GaB4AsSb4 (Cm)

GaB4AsSb4 was derived from GaAl4AsSb4 (Cm; itself made from AlSb by substitution) by replacing Al by B.

r2SCAN: meta-GGA DFT (VASP), gave the structure
HSE06: hybrid DFT (VASP), at the r2SCAN geometry
PBEsol: plane-wave DFT (VASP), relaxed for itself
MACE-MPA-0: machine-learned potential, relaxed for itself

Computing times, on virtual CPUs of a shared Intel Xeon server
Method | k-points | One run
r2SCAN (VASP) | 7×7×7 | 3.4 min on 6 CPUs
PBEsol (VASP) | 7×7×7 | 3.9 min on 2 CPUs
HSE06 (VASP) | 4×4×4 | 11 min on 16 CPUs
MACE-MPA-0 | n/a | under 1 s on 1 CPU
One run is the wall time to compute the 10-atom cell from scratch, at fixed geometry with those k-points, plus any analysis of its bands, orbitals and charges, which differs between methods.

Spin-orbit coupling is left out of the properties listed below, though the crystal holds Sb. The density of states is a broadened average over interpolated bands, and can be 20% or more from the value at the Fermi level itself.

data_GaB4AsSb4
_symmetry_space_group_name_H-M 'Cm'
_symmetry_Int_Tables_number 8
_cell_length_a 12.473
_cell_length_b 3.76
_cell_length_c 9.289
_cell_angle_alpha 90
_cell_angle_beta 119.25
_cell_angle_gamma 90
loop_
_atom_site_label
_atom_site_fract_x
_atom_site_fract_y
_atom_site_fract_z
B1 0.0156 0 0.0218
B2 0.5931 0 0.3663
B3 0.794 0 0.2136
B4 0.3959 0 0.5984
Ga1 0.2002 0 0.7944
As1 0.6053 0 0.1483
Sb1 0.1916 0 0.5122
Sb2 0.8215 0 0.9873
Sb3 0.4001 0 0.3539
Sb4 0.9828 0 0.7537

Property | Method and value
Band gap (eV) | r2SCAN gives 0.12, HSE06 gives 0.54, PBEsol gives 0.00
Formation energy (eV/atom) | r2SCAN gives 0.264, PBEsol gives 0.319, MACE-MPA-0 gives 0.301
Volume per atom (Å³) | r2SCAN gives 19.00, PBEsol gives 18.72, MACE-MPA-0 gives 19.26
Bulk modulus (GPa) | MACE-MPA-0 gives 93
Density of states at E_F (states/eV per atom) | PBEsol gives 0.05

At 0 K, MACE-MPA-0 finds no imaginary vibration in a supercell of 40 atoms. In r2SCAN it is unstable against its elements.